Relaxed structures: SiGe

Films of SiGe were cut with (001), (010), (100) or (110) faces. Hydrogen caps every broken bond. Indices refer to the conventional cell of the ordered crystal (Fmmm). On the tetragonal axes of the simpler crystal in which Si and Ge aren't told apart, (001) is of the type {110}, (010) is of the type {110}, (100) is of the type {001} and (110) is of the type {112}. The in-plane lattice was held at the bulk's, and all atoms relaxed.

SiGe (Fmmm), relaxed in HSE06 (our DFT code):
{"group": "Fmmm", "cell": {"a": 3.921, "b": 9.503, "c": 9.729}, "sites": [["Ge", "8i", 0, 0, 0.1761], ["Si", "8h", 0, 0.1811, 0]]}

SiGe (Fmmm), relaxed in LDA (GPAW):
{"group": "Fmmm", "cell": {"a": 3.891, "b": 9.441, "c": 9.646}, "sites": [["Ge", "8i", 0, 0, 0.1763], ["Si", "8h", 0, 0.1813, 0]]}

SiGe (Fmmm), relaxed in r2SCAN+SOC (our DFT code):
{"group": "Fmmm", "cell": {"a": 3.918, "b": 9.501, "c": 9.71}, "sites": [["Ge", "8i", 0, 0, 0.1763], ["Si", "8h", 0, 0.1811, 0]]}

The (001) surface of SiGe (Fmmm), 14.6 Å film, hydrogen-capped, relaxed in HSE06 (our DFT code):
16
Lattice="3.9208 0 0 -1.9604 4.7516 0 0 0 28.0039" pbc="T T F"
H 0.779 0 6.495
H 3.142 0 6.495
Ge 1.96 0 7.445
Si 1.96 1.72 9.138
Si 0 3.031 9.138
Ge 1.96 0 10.857
Ge 0 0 12.291
Si 0 1.721 14.002
Si 1.96 3.031 14.002
Ge 0 0 15.713
Ge 1.96 0 17.147
Si 1.96 1.72 18.866
Si 0 3.031 18.866
Ge 1.96 0 20.559
H 0.779 0 21.508
H 3.142 0 21.508

The (001) surface of SiGe (Fmmm), 14.6 Å film, hydrogen-capped, relaxed in PBEsol (our DFT code):
16
Lattice="3.9137 0 0 -1.9569 4.7451 0 0 0 28.0039" pbc="T T F"
H 0.751 0 6.513
H 3.162 0 6.513
Ge 1.957 0 7.458
Si 1.957 1.717 9.148
Si 0 3.028 9.148
Ge 1.957 0 10.865
Ge 0 0 12.296
Si 0 1.72 14.002
Si 1.957 3.025 14.002
Ge 0 0 15.708
Ge 1.957 0 17.139
Si 1.957 1.717 18.856
Si 0 3.028 18.856
Ge 1.957 0 20.546
H 0.751 0 21.491
H 3.162 0 21.491

The (001) surface of SiGe (Fmmm), 14.6 Å film, hydrogen-capped, relaxed in r2SCAN (our DFT code):
16
Lattice="3.9178 0 0 -1.9589 4.7508 0 0 0 28.0039" pbc="T T F"
H 0.776 0 6.513
H 3.141 0 6.513
Ge 1.959 0 7.457
Si 1.959 1.72 9.145
Si 0 3.031 9.145
Ge 1.959 0 10.864
Ge 0 0 12.293
Si 0 1.721 14.002
Si 1.959 3.029 14.002
Ge 0 0 15.711
Ge 1.959 0 17.14
Si 1.959 1.72 18.859
Si 0 3.031 18.859
Ge 1.959 0 20.547
H 0.776 0 21.491
H 3.141 0 21.491

The (001) surface of SiGe (Fmmm), 14.6 Å film, hydrogen-capped, relaxed in r2SCAN+SOC (our DFT code):
16
Lattice="3.9176 0 0 -1.9588 4.7506 0 0 0 28.0039" pbc="T T F"
H 0.776 0 6.513
H 3.141 0 6.513
Ge 1.959 0 7.457
Si 1.959 1.72 9.146
Si 0 3.031 9.146
Ge 1.959 0 10.864
Ge 0 0 12.293
Si 0 1.721 14.002
Si 1.959 3.029 14.002
Ge 0 0 15.711
Ge 1.959 0 17.14
Si 1.959 1.72 18.858
Si 0 3.031 18.858
Ge 1.959 0 20.547
H 0.776 0 21.491
H 3.141 0 21.491

The (010) surface of SiGe (Fmmm), 14.3 Å film, hydrogen-capped, relaxed in HSE06 (our DFT code):
16
Lattice="5.2445 -0.0002 0 -1.4654 3.6366 0 0 0 27.5972" pbc="T T F"
H -0.303 0.753 6.437
H -1.162 2.884 6.437
Si -0.733 1.818 7.354
Ge 2.921 1.177 9.05
Ge 0.858 2.459 9.05
Si -0.733 1.818 10.772
Si 0 0 12.08
Ge 1.59 0.641 13.799
Ge 2.189 2.996 13.799
Si 0 0 15.517
Si -0.733 1.818 16.825
Ge 2.921 1.177 18.547
Ge 0.858 2.459 18.547
Si -0.733 1.818 20.244
H -0.303 0.753 21.16
H -1.162 2.884 21.16

The (010) surface of SiGe (Fmmm), 14.3 Å film, hydrogen-capped, relaxed in PBEsol (our DFT code):
16
Lattice="5.2339 -0.0007 0 -1.4628 3.6301 0 0 0 27.5972" pbc="T T F"
H -0.295 0.732 6.442
H -1.168 2.898 6.442
Si -0.731 1.815 7.363
Ge 2.916 1.175 9.058
Ge 0.855 2.454 9.058
Si -0.731 1.815 10.779
Si 0 0 12.083
Ge 1.587 0.639 13.799
Ge 2.184 2.99 13.799
Si 0 0 15.514
Si -0.731 1.815 16.818
Ge 2.916 1.175 18.539
Ge 0.855 2.454 18.539
Si -0.731 1.815 20.234
H -0.295 0.732 21.155
H -1.168 2.898 21.155

The (010) surface of SiGe (Fmmm), 14.3 Å film, hydrogen-capped, relaxed in r2SCAN (our DFT code):
16
Lattice="5.2354 -0.0023 0 -1.4643 3.6339 0 0 0 27.5972" pbc="T T F"
H -0.303 0.752 6.44
H -1.161 2.882 6.44
Si -0.732 1.817 7.356
Ge 2.915 1.175 9.05
Ge 0.856 2.457 9.05
Si -0.732 1.817 10.774
Si 0 0 12.08
Ge 1.588 0.64 13.799
Ge 2.183 2.992 13.799
Si 0 0 15.517
Si -0.732 1.817 16.824
Ge 2.915 1.175 18.547
Ge 0.856 2.457 18.547
Si -0.732 1.817 20.241
H -0.303 0.752 21.157
H -1.161 2.882 21.157

The (010) surface of SiGe (Fmmm), 14.3 Å film, hydrogen-capped, relaxed in r2SCAN+SOC (our DFT code):
16
Lattice="5.2352 -0.0023 0 -1.4643 3.6337 0 0 0 27.5972" pbc="T T F"
H -0.303 0.752 6.441
H -1.161 2.881 6.441
Si -0.732 1.817 7.356
Ge 2.915 1.175 9.05
Ge 0.856 2.457 9.05
Si -0.732 1.817 10.774
Si 0 0 12.08
Ge 1.588 0.64 13.799
Ge 2.183 2.991 13.799
Si 0 0 15.517
Si -0.732 1.817 16.823
Ge 2.915 1.175 18.547
Ge 0.856 2.457 18.547
Si -0.732 1.817 20.241
H -0.303 0.752 21.156
H -1.161 2.881 21.156

The (100) surface of SiGe (Fmmm), 13.7 Å film, hydrogen-capped, relaxed in HSE06 (our DFT code):
36
Lattice="6.7999 -0.0035 0 -0.1559 6.7982 0 0 0 27.2793" pbc="T T F"
H 5.127 1.632 6.446
H 1.517 5.163 6.446
H 1.501 1.535 6.633
H 5.143 5.26 6.633
Ge 4.542 2.204 7.748
Ge 2.102 4.59 7.748
Si 2.129 2.178 7.825
Si 4.515 4.617 7.825
Ge 5.579 1.191 9.7
Ge 1.065 5.604 9.7
Si 1.202 1.229 9.752
Si 5.442 5.565 9.752
Si 2.12 2.168 11.693
Ge 4.549 2.197 11.668
Ge 2.095 4.597 11.668
Si 4.524 4.626 11.693
Si 1.202 1.229 13.64
Ge 5.574 1.195 13.64
Ge 1.07 5.599 13.64
Si 5.442 5.565 13.64
Si 2.12 2.168 15.587
Ge 4.549 2.197 15.611
Ge 2.095 4.597 15.611
Si 4.524 4.626 15.587
Si 1.202 1.229 17.528
Si 5.442 5.565 17.528
Ge 5.579 1.191 17.579
Ge 1.065 5.604 17.579
Si 2.129 2.178 19.454
Ge 4.542 2.204 19.531
Ge 2.102 4.59 19.531
Si 4.515 4.617 19.454
H 1.501 1.535 20.646
H 5.143 5.26 20.646
H 5.127 1.632 20.834
H 1.517 5.163 20.834

The (100) surface of SiGe (Fmmm), 13.7 Å film, hydrogen-capped, relaxed in PBEsol (our DFT code):
36
Lattice="6.7883 -0.0011 0 -0.1532 6.7865 0 0 0 27.2793" pbc="T T F"
H 5.128 1.622 6.451
H 1.507 5.163 6.451
H 1.487 1.52 6.639
H 5.148 5.265 6.639
Si 2.126 2.174 7.837
Ge 4.536 2.201 7.759
Ge 2.099 4.584 7.759
Si 4.509 4.611 7.837
Ge 5.569 1.191 9.707
Ge 1.066 5.595 9.707
Si 1.201 1.228 9.761
Si 5.434 5.557 9.761
Si 2.117 2.165 11.697
Ge 4.543 2.195 11.671
Ge 2.092 4.591 11.671
Si 4.518 4.62 11.697
Si 1.201 1.228 13.64
Ge 5.565 1.195 13.64
Ge 1.07 5.59 13.64
Si 5.434 5.557 13.64
Si 2.117 2.165 15.582
Ge 4.543 2.195 15.608
Ge 2.092 4.591 15.608
Si 4.518 4.62 15.582
Si 1.201 1.228 17.518
Si 5.434 5.557 17.518
Ge 5.569 1.191 17.572
Ge 1.066 5.595 17.572
Si 2.126 2.174 19.443
Si 4.509 4.611 19.443
Ge 4.536 2.201 19.521
Ge 2.099 4.584 19.521
H 1.487 1.52 20.64
H 5.148 5.265 20.64
H 5.128 1.622 20.828
H 1.507 5.163 20.828

The (100) surface of SiGe (Fmmm), 13.7 Å film, hydrogen-capped, relaxed in r2SCAN (our DFT code):
36
Lattice="6.7929 0.0023 0 -0.1499 6.7912 0 0 0 27.2793" pbc="T T F"
H 5.127 1.631 6.46
H 1.516 5.163 6.46
H 1.501 1.535 6.635
H 5.142 5.258 6.635
Si 2.128 2.177 7.828
Ge 4.54 2.205 7.756
Ge 2.103 4.588 7.756
Si 4.515 4.617 7.828
Ge 5.573 1.195 9.705
Ge 1.07 5.599 9.705
Si 1.202 1.229 9.754
Si 5.441 5.564 9.754
Si 2.119 2.167 11.694
Ge 4.547 2.198 11.67
Ge 2.096 4.595 11.67
Si 4.524 4.626 11.694
Si 1.203 1.23 13.64
Ge 5.568 1.2 13.64
Ge 1.075 5.594 13.64
Si 5.44 5.564 13.64
Si 2.119 2.167 15.586
Ge 4.547 2.198 15.609
Ge 2.096 4.595 15.609
Si 4.524 4.626 15.586
Si 1.202 1.229 17.525
Si 5.441 5.564 17.525
Ge 5.573 1.195 17.574
Ge 1.07 5.599 17.574
Si 2.128 2.177 19.451
Ge 4.54 2.205 19.523
Ge 2.103 4.588 19.523
Si 4.515 4.617 19.451
H 1.501 1.535 20.644
H 5.142 5.258 20.644
H 5.127 1.631 20.819
H 1.516 5.163 20.819

The (100) surface of SiGe (Fmmm), 13.7 Å film, hydrogen-capped, relaxed in r2SCAN+SOC (our DFT code):
36
Lattice="6.7925 0.0024 0 -0.1498 6.7909 0 0 0 27.2793" pbc="T T F"
H 5.127 1.631 6.461
H 1.516 5.162 6.461
H 1.501 1.535 6.635
H 5.141 5.258 6.635
Si 2.128 2.177 7.828
Ge 4.54 2.205 7.757
Ge 2.103 4.588 7.757
Si 4.514 4.617 7.828
Ge 5.573 1.195 9.705
Ge 1.07 5.598 9.705
Si 1.202 1.229 9.754
Si 5.441 5.564 9.754
Si 2.119 2.167 11.694
Ge 4.547 2.198 11.67
Ge 2.096 4.595 11.67
Si 4.523 4.626 11.694
Si 1.202 1.23 13.64
Ge 5.568 1.2 13.64
Ge 1.075 5.594 13.64
Si 5.44 5.563 13.64
Si 2.119 2.167 15.586
Ge 4.547 2.198 15.609
Ge 2.096 4.595 15.609
Si 4.523 4.626 15.586
Si 1.202 1.229 17.525
Si 5.441 5.564 17.525
Ge 5.573 1.195 17.574
Ge 1.07 5.598 17.574
Si 2.128 2.177 19.451
Ge 4.54 2.205 19.523
Ge 2.103 4.588 19.523
Si 4.514 4.617 19.451
H 1.501 1.535 20.644
H 5.141 5.258 20.644
H 5.127 1.631 20.819
H 1.516 5.162 20.819

The (110) surface of SiGe (Fmmm), 12.7 Å film, hydrogen-capped, relaxed in HSE06 (our DFT code):
36
Lattice="5.1401 0 0 0 9.7287 0 0 0 28.0749" pbc="T T F"
H 2.411 4.864 6.563
H 4.884 2.328 7.389
H 4.884 7.401 7.389
Si 2.787 4.864 8.007
H 1.672 0 8.375
Ge 4.391 3.158 8.589
Ge 4.391 6.571 8.589
Si 0.825 4.864 9.283
Si 2.046 0 9.821
Ge 3.655 1.709 10.396
Ge 3.655 8.02 10.396
Si 0.086 0 11.097
Si 1.307 4.864 11.582
Ge 2.907 3.15 12.214
Ge 2.907 6.579 12.214
Si 4.491 4.864 12.885
Si 0.564 0 13.392
Ge 2.155 1.717 14.037
Ge 2.155 8.011 14.037
Si 3.746 0 14.683
Si 4.96 4.864 15.19
Ge 1.403 3.15 15.861
Ge 1.403 6.579 15.861
Si 3.004 4.864 16.493
Si 4.224 0 16.978
Ge 0.656 1.709 17.679
Ge 0.656 8.02 17.679
Si 2.265 0 18.254
Si 3.485 4.864 18.792
Ge 5.06 3.158 19.486
Ge 5.06 6.571 19.486
H 2.638 0 19.7
Si 1.524 4.864 20.067
H 4.567 2.328 20.685
H 4.567 7.401 20.685
H 1.9 4.864 21.512

The (110) surface of SiGe (Fmmm), 12.7 Å film, hydrogen-capped, relaxed in PBEsol (our DFT code):
36
Lattice="5.1328 0 0 0 9.7086 0 0 0 28.0749" pbc="T T F"
H 2.403 4.854 6.567
H 4.886 2.311 7.399
H 4.886 7.397 7.399
Si 2.787 4.854 8.024
H 1.652 0 8.367
Ge 4.389 3.15 8.603
Ge 4.389 6.559 8.603
Si 0.827 4.854 9.296
Si 2.034 0 9.826
Ge 3.645 1.704 10.402
Ge 3.645 8.004 10.402
Si 0.082 0 11.106
Si 1.303 4.854 11.59
Ge 2.902 3.143 12.217
Ge 2.902 6.565 12.217
Si 4.484 4.854 12.887
Si 0.563 0 13.394
Ge 2.152 1.714 14.037
Ge 2.152 7.994 14.037
Si 3.741 0 14.681
Si 4.953 4.854 15.188
Ge 1.402 3.143 15.858
Ge 1.402 6.565 15.858
Si 3.001 4.854 16.485
Si 4.222 0 16.969
Ge 0.659 1.704 17.673
Ge 0.659 8.004 17.673
Si 2.27 0 18.249
Si 3.478 4.854 18.779
Ge 5.048 3.15 19.472
Ge 5.048 6.559 19.472
H 2.652 0 19.708
Si 1.518 4.854 20.051
H 4.551 2.311 20.676
H 4.551 7.397 20.676
H 1.902 4.854 21.507

The (110) surface of SiGe (Fmmm), 12.7 Å film, hydrogen-capped, relaxed in r2SCAN (our DFT code):
36
Lattice="5.1389 0 0 0 9.7103 0 0 0 28.0749" pbc="T T F"
H 2.414 4.855 6.568
H 4.88 2.318 7.404
H 4.88 7.393 7.404
Si 2.787 4.855 8.013
H 1.671 0 8.373
Ge 4.39 3.15 8.598
Ge 4.39 6.56 8.598
Si 0.827 4.855 9.287
Si 2.041 0 9.821
Ge 3.65 1.706 10.399
Ge 3.65 8.004 10.399
Si 0.084 0 11.099
Si 1.306 4.855 11.584
Ge 2.906 3.143 12.216
Ge 2.906 6.568 12.216
Si 4.49 4.855 12.886
Si 0.564 0 13.391
Ge 2.155 1.715 14.037
Ge 2.155 7.995 14.037
Si 3.746 0 14.684
Si 4.958 4.855 15.189
Ge 1.404 3.143 15.859
Ge 1.404 6.568 15.859
Si 3.004 4.855 16.491
Si 4.225 0 16.976
Ge 0.659 1.706 17.676
Ge 0.659 8.004 17.676
Si 2.269 0 18.254
Si 3.483 4.855 18.788
Ge 5.059 3.15 19.477
Ge 5.059 6.56 19.477
H 2.638 0 19.702
Si 1.522 4.855 20.062
H 4.568 2.318 20.67
H 4.568 7.393 20.67
H 1.896 4.855 21.507

The (110) surface of SiGe (Fmmm), 12.7 Å film, hydrogen-capped, relaxed in LDA (GPAW):
36
Lattice="5.1056 0 0 0 9.6461 0 0 0 28.0749" pbc="T T F"
H 2.384 4.823 6.601
H 4.878 2.276 7.436
H 4.878 7.37 7.436
Si 2.775 4.823 8.055
H 1.626 0 8.384
Ge 4.37 3.127 8.638
Ge 4.37 6.519 8.638
Si 0.828 4.823 9.325
Si 2.014 0 9.842
Ge 3.62 1.694 10.422
Ge 3.62 7.952 10.422
Si 0.078 0 11.121
Si 1.296 4.823 11.605
Ge 2.886 3.121 12.228
Ge 2.886 6.526 12.228
Si 4.461 4.823 12.894
Si 0.558 0 13.396
Ge 2.141 1.704 14.037
Ge 2.141 7.942 14.037
Si 3.723 0 14.679
Si 4.926 4.823 15.181
Ge 1.396 3.121 15.847
Ge 1.396 6.526 15.847
Si 2.986 4.823 16.47
Si 4.204 0 16.954
Ge 0.662 1.694 17.653
Ge 0.662 7.952 17.653
Si 2.267 0 18.233
Si 3.454 4.823 18.75
Ge 5.017 3.127 19.437
Ge 5.017 6.519 19.437
H 2.656 0 19.691
Si 1.507 4.823 20.02
H 4.509 2.276 20.639
H 4.509 7.37 20.639
H 1.898 4.823 21.474

The (110) surface of SiGe (Fmmm), 12.7 Å film, hydrogen-capped, relaxed in r2SCAN+SOC (our DFT code):
36
Lattice="5.1386 0 0 0 9.7098 0 0 0 28.0749" pbc="T T F"
H 2.414 4.855 6.568
H 4.88 2.317 7.405
H 4.88 7.392 7.405
Si 2.787 4.855 8.013
H 1.671 0 8.373
Ge 4.389 3.15 8.599
Ge 4.389 6.56 8.599
Si 0.826 4.855 9.287
Si 2.041 0 9.821
Ge 3.65 1.706 10.4
Ge 3.65 8.004 10.4
Si 0.084 0 11.099
Si 1.306 4.855 11.584
Ge 2.905 3.142 12.216
Ge 2.905 6.567 12.216
Si 4.49 4.855 12.886
Si 0.564 0 13.391
Ge 2.155 1.715 14.037
Ge 2.155 7.995 14.037
Si 3.746 0 14.684
Si 4.958 4.855 15.189
Ge 1.404 3.142 15.859
Ge 1.404 6.567 15.859
Si 3.004 4.855 16.491
Si 4.225 0 16.976
Ge 0.66 1.706 17.675
Ge 0.66 8.004 17.675
Si 2.269 0 18.254
Si 3.483 4.855 18.788
Ge 5.059 3.15 19.476
Ge 5.059 6.56 19.476
H 2.638 0 19.702
Si 1.522 4.855 20.062
H 4.568 2.317 20.67
H 4.568 7.392 20.67
H 1.896 4.855 21.507
